Computed properties of Ru9Ir7 (P3m1)

The starting structure is that of Ru (P6_3/mmc), with 7/16 of the Ru replaced by Ir in one ordered arrangement.

Structure relaxed by r2SCAN in a DFT program. Relaxed separately: PBEsol, the machine-learned potential SevenNet-0 and the hybrid HSE06.

Computing times, on virtual CPUs of a shared AMD EPYC server
Method | k-points | One run
r2SCAN | 14×14×1 | 2.3 min on 2 CPUs
PBEsol | 14×14×1 | 1.9 min on 1 CPU
r2SCAN+SOC | 14×14×1 | 5.1 min on 2 CPUs
HSE06 | 13×13×1 | 3.5 min on 12 CPUs
SevenNet-0 | n/a | under 1 s on 1 CPU
One run is the wall time to compute the 16-atom cell from scratch, at fixed geometry with those k-points, plus any analysis of its bands, orbitals and charges, which differs between methods.

HSE06 tends to make a metal's bands too wide and its moments too large, so a GGA is often nearer to measurement. The density of states is a broadened average over interpolated bands, and can be 20% or more from the value at the Fermi level itself. The k-mesh alone can make changes of about 3% in the density of states, so its trend here is hardly resolved.

Formation energy (eV/atom): r2SCAN gives −0.011, PBEsol gives −0.012, SevenNet-0 gives 0.026, HSE06 gives 0.004
Bulk modulus (GPa): PBEsol gives 367, SevenNet-0 gives 308
Density of states within 0.4 eV of E_F (states/eV per atom): r2SCAN gives 0.89, PBEsol gives 0.91, HSE06 gives 0.72
Shear modulus (GPa): PBEsol gives 176, SevenNet-0 gives 49

At 0 K, PBEsol finds no imaginary vibration at the zone centre.

Trigonal, P3m1 (No. 156), with a = 2.717 Å, c = 34.571 Å
Ru 1b (1/3, 2/3, 0.0324), 1c (2/3, 1/3, 0.0931), 1c (2/3, 1/3, 0.2196), 1b (1/3, 2/3, 0.2799), 1b (1/3, 2/3, 0.4063), 1c (2/3, 1/3, 0.4672), 1b (1/3, 2/3, 0.5280), 1c (2/3, 1/3, 0.8456), 1c (2/3, 1/3, 0.9715)
Ir 1b (1/3, 2/3, 0.1565), 1c (2/3, 1/3, 0.3429), 1c (2/3, 1/3, 0.5905), 1b (1/3, 2/3, 0.6551), 1c (2/3, 1/3, 0.7192), 1b (1/3, 2/3, 0.7839), 1b (1/3, 2/3, 0.9083)